Relaxed structures: Ge4SeTe3

The amount of Sb in Ge4SeTe3 was varied, by putting it in place of one Ge atom (next to 1 Se) in cells of 32 and 16 atoms. In each cell the atoms and the lattice relaxed.

Ge4SeTe3 (Pmc21), relaxed in r2SCAN (VASP):
{"group": "Pmc2_1", "cell": {"a": 8.267, "b": 4.329, "c": 12.128}, "sites": [["Ge", "2a", 0, 0.4837, 0.6467], ["Ge", "2b", 0.5, 0.4929, 0.6359], ["Ge", "4c", 0.2408, 0.0833, 0.8833], ["Se", "2a", 0, 0.4821, 0.858], ["Te", "2b", 0.5, 0.4942, 0.3638], ["Te", "4c", 0.2489, 0.0698, 0.1145]]}

Ge4SeTe3 (Pmc21), relaxed in PBEsol (GPAW):
{"group": "Pmc2_1", "cell": {"a": 8.212, "b": 4.135, "c": 11.818}, "sites": [["Ge", "2a", 0, 0.482, 0.6443], ["Ge", "2b", 0.5, 0.4832, 0.6321], ["Ge", "4c", 0.2388, 0.0312, 0.8801], ["Se", "2a", 0, 0.487, 0.8632], ["Te", "2b", 0.5, 0.4962, 0.8679], ["Te", "4c", 0.2499, 0.0188, 0.1161]]}

Sb substituting for Ge (next to 1 Se) in Ge4SeTe3 (Pmc21), 6.25% Sb, relaxed in r2SCAN (VASP):
32
Lattice="0 -8.7429 0.1014 8.2282 -4.3715 0.0507 0 4.2267 12.0308" pbc="T T T"
Te 2.044 -8.454 1.51
Te 6.176 -8.459 1.505
Te 2.052 -4.087 1.454
Te 6.184 -4.083 1.46
Ge 4.108 -6.532 1.702
Ge 4.12 -2.16 1.651
Ge 0 -6.485 1.838
Ge 0 -2.114 1.78
Se 0 -2.024 4.343
Se 0 -6.343 4.415
Te 4.12 -2.104 4.422
Te 4.108 -6.475 4.473
Ge 1.982 -0.291 4.633
Ge 6.241 -8.98 4.723
Ge 6.246 -4.662 4.684
Ge 1.987 -4.609 4.672
Te 6.138 -8.957 7.54
Te 6.13 -4.753 7.505
Te 2.09 -4.585 7.49
Te 2.098 -0.381 7.454
Ge 4.074 -6.904 7.729
Ge 4.155 -2.532 7.678
Sb 0 1.826 7.684
Ge 0 -2.543 7.825
Se 0 -2.498 10.395
Se 0 1.849 10.355
Te 4.118 -6.754 10.506
Te 4.11 -2.382 10.455
Ge 6.205 -4.265 10.742
Ge 1.975 -4.226 10.731
Ge 2.024 0.106 10.691
Ge 6.253 0.145 10.68

Sb substituting for Ge (next to 1 Se) in Ge4SeTe3 (Pmc21), 6.25% Sb, relaxed in PBEsol (GPAW):
32
Lattice="0 -8.3782 0.036 8.1401 -4.1891 0.018 0 4.1372 11.7617" pbc="T T T"
Te 2.034 -8.323 1.438
Te 6.104 -8.327 1.44
Te 2.036 -4.138 1.422
Te 6.106 -4.134 1.42
Ge 4.068 -6.278 1.573
Ge 4.072 -2.089 1.555
Ge 0 -6.271 1.685
Ge 0 -2.083 1.675
Se 0 -6.206 4.311
Se 0 -2.034 4.278
Te 4.064 -6.256 4.377
Ge 1.945 -4.29 4.435
Ge 6.193 -4.324 4.439
Te 4.076 -2.067 4.359
Ge 1.947 -0.135 4.421
Ge 6.195 -8.479 4.453
Te 6.061 -8.366 7.315
Te 6.06 -4.338 7.306
Te 2.079 -4.177 7.297
Te 2.08 -0.149 7.288
Ge 3.987 -6.364 7.475
Ge 4.153 -2.175 7.457
Sb 0 2.011 7.496
Ge 0 -2.178 7.618
Se 0 -2.183 10.216
Se 0 1.999 10.222
Te 4.058 -6.346 10.278
Te 4.082 -2.157 10.26
Ge 6.185 -4.183 10.381
Ge 1.95 -4.141 10.372
Ge 1.956 0.006 10.363
Ge 6.19 0.048 10.354

Sb substituting for Ge (next to 1 Se) in Ge4SeTe3 (Pmc21), 12.5% Sb, relaxed in r2SCAN (VASP):
16
Lattice="0 -4.3515 0.0668 -8.2739 0 0 0 0.19 -12.1164" pbc="T T T"
Te -6.214 -3.938 -10.646
Te -2.059 -3.938 -10.646
Ge -4.137 -2.07 -10.454
Ge 0 -2.012 -10.489
Te -4.137 -1.996 -7.681
Se 0 -1.923 -7.675
Ge -6.299 -0.193 -7.515
Ge -1.975 -0.193 -7.515
Te -6.133 -0.102 -4.683
Te -2.14 -0.102 -4.683
Ge -4.137 -2.31 -4.37
Sb 0 -2.285 -4.444
Te -4.137 -2.138 -1.599
Se 0 -2.201 -1.377
Ge -6.311 -3.946 -1.311
Ge -1.963 -3.946 -1.311

Sb substituting for Ge (next to 1 Se) in Ge4SeTe3 (Pmc21), 12.5% Sb, relaxed in PBEsol (GPAW):
16
Lattice="0 -4.1732 0.0223 -8.2435 0 0 0 0.0635 -11.7936" pbc="T T T"
Te -6.182 -4.069 -10.333
Te -2.062 -4.069 -10.333
Ge -4.122 -2.005 -10.275
Ge 0 -2 -10.281
Se 0 -1.974 -7.461
Te -4.122 -2.02 -7.409
Ge -6.275 -0.15 -7.398
Ge -1.969 -0.15 -7.398
Te -6.091 -0.013 -4.477
Te -2.153 -0.013 -4.477
Ge -4.122 -2.103 -4.353
Sb 0 -2.101 -4.373
Te -4.122 -2.094 -1.487
Ge -6.277 -3.992 -1.371
Ge -1.967 -3.992 -1.371
Se 0 -2.133 -1.374
